Relaxed structures: GaSe

In GaSe, one Ga atom in 14 (site 2 of 2) was replaced by B or Ir. All runs used one cell of 28 atoms, in which the atoms and the lattice relaxed.

GaSe (R3m), relaxed in HSE06+D3 (VASP):
{"group": "R3m", "cell": {"a": 3.763, "c": 24.679}, "sites": [["Ga", "3a", 0, 0, 0.003], ["Ga", "3a", 0, 0, 0.9037], ["Se", "3a", 0, 0, 0.5237], ["Se", "3a", 0, 0, 0.7164]]}

B substituting for Ga (site 2 of 2) in GaSe (R3m), 1 in 14, relaxed in HSE06+D3 (VASP):
{"group": "R3", "cell": {"a": 9.84, "c": 24.379}, "sites": [["B", "3a", 0, 0, 0.4736], ["Ga", "3a", 0, 0, 0.5606], ["Ga", "9b", 0.0454, 0.8099, 0.2419], ["Ga", "9b", 0.0466, 0.8075, 0.142], ["Ga", "9b", 0.1467, 0.4307, 0.5754], ["Ga", "9b", 0.15, 0.4277, 0.4753], ["Se", "3a", 0, 0, 0.093], ["Se", "3a", 0, 0, 0.2908], ["Se", "9b", 0.0503, 0.8108, 0.9574], ["Se", "9b", 0.0562, 0.8148, 0.759], ["Se", "9b", 0.15, 0.4376, 0.2837], ["Se", "9b", 0.1649, 0.4575, 0.1019]]}

B substituting for Ga (site 2 of 2) in GaSe (R3m), 1 in 14, relaxed in rVV10 (our DFT code):
{"group": "R3", "cell": {"a": 10.068, "c": 23.896}, "sites": [["B", "3a", 0, 0, 0.0424], ["Ga", "3a", 0, 0, 0.132], ["Ga", "9b", 0.0463, 0.8102, 0.8151], ["Ga", "9b", 0.0466, 0.8073, 0.7119], ["Ga", "9b", 0.1461, 0.4299, 0.1488], ["Ga", "9b", 0.1502, 0.4273, 0.0454], ["Se", "3a", 0, 0, 0.6609], ["Se", "3a", 0, 0, 0.8656], ["Se", "9b", 0.0507, 0.8107, 0.5325], ["Se", "9b", 0.0567, 0.8152, 0.3269], ["Se", "9b", 0.1506, 0.4383, 0.8587], ["Se", "9b", 0.1653, 0.4585, 0.6697]]}

B substituting for Ga (site 2 of 2) in GaSe (R3m), 1 in 14, relaxed in r2SCAN+D3(BJ) (our DFT code):
{"group": "R3", "cell": {"a": 9.833, "c": 24.004}, "sites": [["B", "3a", 0, 0, 0.527], ["Ga", "3a", 0, 0, 0.4389], ["Ga", "9b", 0.0493, 0.2361, 0.0908], ["Ga", "9b", 0.0554, 0.2389, 0.1917], ["Ga", "9b", 0.1409, 0.7132, 0.5251], ["Ga", "9b", 0.1432, 0.7121, 0.4244], ["Se", "3a", 0, 0, 0.7081], ["Se", "3a", 0, 0, 0.9082], ["Se", "9b", 0.0409, 0.2106, 0.5662], ["Se", "9b", 0.0459, 0.2296, 0.3817], ["Se", "9b", 0.1441, 0.7171, 0.7081], ["Se", "9b", 0.148, 0.7227, 0.9088]]}

Ir substituting for Ga (site 2 of 2) in GaSe (R3m), 1 in 14, spin-polarized, relaxed in HSE06+D3 (VASP):
{"group": "R3", "cell": {"a": 10.009, "c": 24.336}, "sites": [["Ga", "3a", 0, 0, 0.4337], ["Ga", "9b", 0.0442, 0.2317, 0.191], ["Ga", "9b", 0.0465, 0.2342, 0.0906], ["Ga", "9b", 0.1418, 0.7073, 0.5245], ["Ga", "9b", 0.1424, 0.7099, 0.4241], ["Ir", "3a", 0, 0, 0.534], ["Se", "3a", 0, 0, 0.7087], ["Se", "3a", 0, 0, 0.9067], ["Se", "9b", 0.047, 0.2333, 0.3825], ["Se", "9b", 0.05, 0.2468, 0.5684], ["Se", "9b", 0.1412, 0.7113, 0.9061], ["Se", "9b", 0.1429, 0.7146, 0.7092]]}

Ir substituting for Ga (site 2 of 2) in GaSe (R3m), 1 in 14, spin-polarized, relaxed in rVV10 (our DFT code):
{"group": "R3", "cell": {"a": 10.223, "c": 23.699}, "sites": [["Ga", "3a", 0, 0, 0.1376], ["Ga", "9b", 0.0425, 0.8085, 0.7119], ["Ga", "9b", 0.0454, 0.8095, 0.8161], ["Ga", "9b", 0.1444, 0.4307, 0.1498], ["Ga", "9b", 0.1451, 0.4336, 0.0455], ["Ir", "3a", 0, 0, 0.0339], ["Se", "3a", 0, 0, 0.6609], ["Se", "3a", 0, 0, 0.8665], ["Se", "9b", 0.0447, 0.8079, 0.3281], ["Se", "9b", 0.0483, 0.8097, 0.5331], ["Se", "9b", 0.1375, 0.4217, 0.6646], ["Se", "9b", 0.1479, 0.4346, 0.8606]]}

Ir substituting for Ga (site 2 of 2) in GaSe (R3m), 1 in 14, spin-polarized, relaxed in r2SCAN+D3(BJ) (our DFT code):
{"group": "R3", "cell": {"a": 9.983, "c": 23.797}, "sites": [["Ga", "3a", 0, 0, 0.8618], ["Ga", "9b", 0.0444, 0.2323, 0.6202], ["Ga", "9b", 0.0466, 0.2348, 0.5184], ["Ga", "9b", 0.1418, 0.708, 0.9537], ["Ga", "9b", 0.1427, 0.7107, 0.8519], ["Ir", "3a", 0, 0, 0.9634], ["Se", "3a", 0, 0, 0.1355], ["Se", "3a", 0, 0, 0.337], ["Se", "9b", 0.047, 0.2334, 0.8088], ["Se", "9b", 0.0498, 0.2463, 0.9992], ["Se", "9b", 0.1412, 0.7112, 0.3364], ["Se", "9b", 0.1429, 0.7146, 0.1361]]}
